Relaxed structures: Li2GeSe2Te

Biaxial strain was applied to Li2GeSe2Te in the (001) plane. Positive strain is tensile. Indices refer to the conventional cell of the ordered crystal (Imm2). The atoms and the rest of the lattice relaxed, so that the only stress is the imposed one.

Li2GeSe2Te (Imm2), relaxed in AM05 (VASP):
{"group": "Imm2", "cell": {"a": 4.129, "b": 12.256, "c": 6.124}, "sites": [["Ge", "2a", 0, 0, 0.0656], ["Li", "4d", 0, 0.3193, 0.9928], ["Se", "4d", 0, 0.162, 0.2632], ["Te", "2b", 0, 0.5, 0.2901]]}

Li2GeSe2Te (Imm2), -1.5% biaxial strain in the (001) plane, relaxed in r2SCAN (our DFT code):
{"group": "Imm2", "cell": {"a": 4.065, "b": 12.103, "c": 6.222}, "sites": [["Ge", "2a", 0, 0, 0.0664], ["Li", "4d", 0, 0.3202, 0.9933], ["Se", "4d", 0, 0.1631, 0.2611], ["Te", "2b", 0, 0.5, 0.2924]]}

Li2GeSe2Te (Imm2), -1.5% biaxial strain in the (001) plane, relaxed in PBEsol (our DFT code):
{"group": "Imm2", "cell": {"a": 4.052, "b": 11.988, "c": 6.16}, "sites": [["Ge", "2a", 0, 0, 0.0661], ["Li", "4d", 0, 0.3205, 0.993], ["Se", "4d", 0, 0.1651, 0.2633], ["Te", "2b", 0, 0.5, 0.2891]]}

Li2GeSe2Te (Imm2), -1.5% biaxial strain in the (001) plane, relaxed in AM05 (VASP):
{"group": "Imm2", "cell": {"a": 4.068, "b": 12.072, "c": 6.24}, "sites": [["Ge", "2a", 0, 0, 0.9329], ["Li", "4d", 0, 0.3207, 0.0076], ["Se", "4d", 0, 0.1641, 0.739], ["Te", "2b", 0, 0.5, 0.7062]]}

Li2GeSe2Te (Imm2), +1.5% biaxial strain in the (001) plane, relaxed in r2SCAN (our DFT code):
{"group": "Imm2", "cell": {"a": 4.189, "b": 12.472, "c": 6.007}, "sites": [["Ge", "2a", 0, 0, 0.0645], ["Li", "4d", 0, 0.318, 0.9935], ["Se", "4d", 0, 0.1596, 0.2648], ["Te", "2b", 0, 0.5, 0.2866]]}

Li2GeSe2Te (Imm2), +1.5% biaxial strain in the (001) plane, relaxed in PBEsol (our DFT code):
{"group": "Imm2", "cell": {"a": 4.175, "b": 12.353, "c": 5.915}, "sites": [["Ge", "2a", 0, 0, 0.0627], ["Li", "4d", 0, 0.3174, 0.9936], ["Se", "4d", 0, 0.1609, 0.2685], ["Te", "2b", 0, 0.5, 0.2806]]}

Li2GeSe2Te (Imm2), +1.5% biaxial strain in the (001) plane, relaxed in AM05 (VASP):
{"group": "Imm2", "cell": {"a": 4.192, "b": 12.44, "c": 6.01}, "sites": [["Ge", "2a", 0, 0, 0.0644], ["Li", "4d", 0, 0.3182, 0.9929], ["Se", "4d", 0, 0.1601, 0.2654], ["Te", "2b", 0, 0.5, 0.2866]]}

Li2GeSe2Te (Imm2), +3% biaxial strain in the (001) plane, relaxed in r2SCAN (our DFT code):
{"group": "Imm2", "cell": {"a": 4.251, "b": 12.656, "c": 5.9}, "sites": [["Ge", "2a", 0, 0, 0.0638], ["Li", "4d", 0, 0.3172, 0.9934], ["Se", "4d", 0, 0.158, 0.2666], ["Te", "2b", 0, 0.5, 0.2838]]}

Li2GeSe2Te (Imm2), +3% biaxial strain in the (001) plane, relaxed in PBEsol (our DFT code):
{"group": "Imm2", "cell": {"a": 4.237, "b": 12.536, "c": 5.793}, "sites": [["Ge", "2a", 0, 0, 0.0612], ["Li", "4d", 0, 0.3161, 0.9937], ["Se", "4d", 0, 0.159, 0.2712], ["Te", "2b", 0, 0.5, 0.2766]]}

Li2GeSe2Te (Imm2), +3% biaxial strain in the (001) plane, relaxed in AM05 (VASP):
{"group": "Imm2", "cell": {"a": 4.254, "b": 12.624, "c": 5.896}, "sites": [["Ge", "2a", 0, 0, 0.9368], ["Li", "4d", 0, 0.3172, 0.007], ["Se", "4d", 0, 0.1583, 0.7324], ["Te", "2b", 0, 0.5, 0.7167]]}

Li2GeSe2Te (Imm2), +3% biaxial strain in the (001) plane, other dimensions held, relaxed in r2SCAN (our DFT code):
{"group": "Imm2", "cell": {"a": 4.251, "b": 12.656, "c": 6.114}, "sites": [["Ge", "2a", 0, 0, 0.0663], ["Li", "4d", 0, 0.3184, 0.9916], ["Se", "4d", 0, 0.1582, 0.2624], ["Te", "2b", 0, 0.5, 0.2933]]}

Li2GeSe2Te (Imm2), +3% biaxial strain in the (001) plane, other dimensions held, relaxed in PBEsol (our DFT code):
{"group": "Imm2", "cell": {"a": 4.237, "b": 12.536, "c": 6.037}, "sites": [["Ge", "2a", 0, 0, 0.0647], ["Li", "4d", 0, 0.3182, 0.992], ["Se", "4d", 0, 0.1597, 0.2652], ["Te", "2b", 0, 0.5, 0.2885]]}

Li2GeSe2Te (Imm2), +3% biaxial strain in the (001) plane, other dimensions held, relaxed in AM05 (VASP):
{"group": "Imm2", "cell": {"a": 4.254, "b": 12.624, "c": 6.124}, "sites": [["Ge", "2a", 0, 0, 0.0663], ["Li", "4d", 0, 0.3187, 0.991], ["Se", "4d", 0, 0.1588, 0.2626], ["Te", "2b", 0, 0.5, 0.2941]]}
